Relaxed structures: ScAlN2

In ScAlN2, every Al atom was replaced by Y or In. Each began in the structure of ScAlN2, and the atoms and the lattice relaxed within its symmetry.

ScAlN2 (Pmmm), relaxed in r2SCAN (VASP):
{"group": "Pmmm", "cell": {"a": 3.006, "b": 4.361, "c": 9.068}, "sites": [["Al", "1f", 0.5, 0.5, 0], ["Al", "2q", 0, 0, 0.1565], ["N", "1b", 0.5, 0, 0], ["N", "1g", 0, 0.5, 0.5], ["N", "2r", 0, 0.5, 0.1488], ["N", "2s", 0.5, 0, 0.316], ["Sc", "1c", 0, 0, 0.5], ["Sc", "2t", 0.5, 0.5, 0.3207]]}

ScAlN2 (Pmmm), relaxed in PBEsol (VASP):
{"group": "Pmmm", "cell": {"a": 3.002, "b": 4.341, "c": 9.031}, "sites": [["Al", "1f", 0.5, 0.5, 0], ["Al", "2q", 0, 0, 0.1577], ["N", "1b", 0.5, 0, 0], ["N", "1g", 0, 0.5, 0.5], ["N", "2r", 0, 0.5, 0.15], ["N", "2s", 0.5, 0, 0.3178], ["Sc", "1c", 0, 0, 0.5], ["Sc", "2t", 0.5, 0.5, 0.3217]]}

ScAlN2 (Pmmm), relaxed in LDA (ABINIT):
{"group": "Pmmm", "cell": {"a": 2.973, "b": 4.297, "c": 8.942}, "sites": [["Al", "1f", 0.5, 0.5, 0], ["Al", "2q", 0, 0, 0.1578], ["N", "1b", 0.5, 0, 0], ["N", "1g", 0, 0.5, 0.5], ["N", "2r", 0, 0.5, 0.15], ["N", "2s", 0.5, 0, 0.3179], ["Sc", "1c", 0, 0, 0.5], ["Sc", "2t", 0.5, 0.5, 0.3216]]}

ScInN2 (Pmmm), relaxed in r2SCAN (VASP):
{"group": "Pmmm", "cell": {"a": 3.253, "b": 4.593, "c": 9.701}, "sites": [["In", "1f", 0.5, 0.5, 0], ["In", "2q", 0, 0, 0.1719], ["N", "1b", 0.5, 0, 0], ["N", "1g", 0, 0.5, 0.5], ["N", "2r", 0, 0.5, 0.1728], ["N", "2s", 0.5, 0, 0.3419], ["Sc", "1c", 0, 0, 0.5], ["Sc", "2t", 0.5, 0.5, 0.3355]]}

ScInN2 (Pmmm), relaxed in LDA (ABINIT):
{"group": "Pmmm", "cell": {"a": 3.206, "b": 4.524, "c": 9.547}, "sites": [["In", "1f", 0.5, 0.5, 0], ["In", "2q", 0, 0, 0.1732], ["N", "1b", 0.5, 0, 0], ["N", "1g", 0, 0.5, 0.5], ["N", "2r", 0, 0.5, 0.1739], ["N", "2s", 0.5, 0, 0.3433], ["Sc", "1c", 0, 0, 0.5], ["Sc", "2t", 0.5, 0.5, 0.3358]]}
